Crystal record: NaLiPd3O4 (Imm2)

This crystal was modelled from Na2Pd3O4 (Immm) by replacing 50% of the Na by Li in an ordered pattern.

How was it computed?
HSE06: hybrid DFT (our DFT code), gave the structure
r2SCAN: meta-GGA DFT (our DFT code), relaxed for itself
MACE-MPA-0: machine-learned potential, relaxed for itself

Computing times, on virtual CPUs of a shared AMD EPYC server
Method | k-points | One run
HSE06 (our DFT code) | 5×5×5 | 90 s on 2 CPUs
r2SCAN (our DFT code) | 8×8×8 | 1.9 min on 1 CPU
r2SCAN+rVV10 (our DFT code) | 8×8×8 | 54 s on 1 CPU
MS1 (VASP) | 8×8×8 | not given
HISS (our DFT code) | 5×5×5 | 81 s on 2 CPUs
MACE-MPA-0 | n/a | under 1 s on 1 CPU
One run is the wall time to compute the 9-atom cell from scratch, at fixed geometry with those k-points, plus any analysis of its bands, orbitals and charges, which differs between methods. Semilocal runs correct the energies, forces and stresses of HSE06 (our DFT code) and HISS (our DFT code) for a coarse k-mesh, and a single run's time leaves them out.

The HSE06 k-mesh is coarse, which can put its gap about 0.05 eV off.

Where are the atoms?
{"space_group": "Imm2 (No. 44)", "abc_angstrom": [2.989, 5.397, 13.352], "angles": [90, 90, 90], "sites": [["O", "4d", 0, 0.2495, 0.6104], ["O", "4d", 0, 0.254, 0.3801], ["Li", "2a", 0, 0, 0.83], ["Na", "2a", 0, 0, 0.1987], ["Pd", "2b", 0, 0.5, 0.4977], ["Pd", "2b", 0, 0.5, 0.1055], ["Pd", "2b", 0.5, 0, 0.3872]]}

Na has 4 O at 2.33 Å; Li has 4 O at 2.11 Å; Pd has 4 O at 2.01 to 2.06 Å.

What does the calculation predict?
Property | HSE06 | r2SCAN | MACE-MPA-0
Band gap (eV) | 1.88 | 0.59 | n/a
Formation energy (eV/atom) | −0.962 | −1.016 | −0.977
Volume per atom (Å³) | 11.97 | 11.86 | 12.17
Bulk modulus (GPa) | n/a | n/a | 101
Harmonic-mean hole mass (m_e) | n/a | 0.69 | n/a
Shear modulus (GPa) | n/a | n/a | 33

In HSE06 the gap is indirect. The hybrid HISS in our DFT code disagrees on the band gap, giving 2.86 eV.

What is known of its stability?
At 0 K, HSE06 finds no imaginary vibration at the zone centre, though the hybrid HISS in our DFT code finds almost no stiffness against one strain.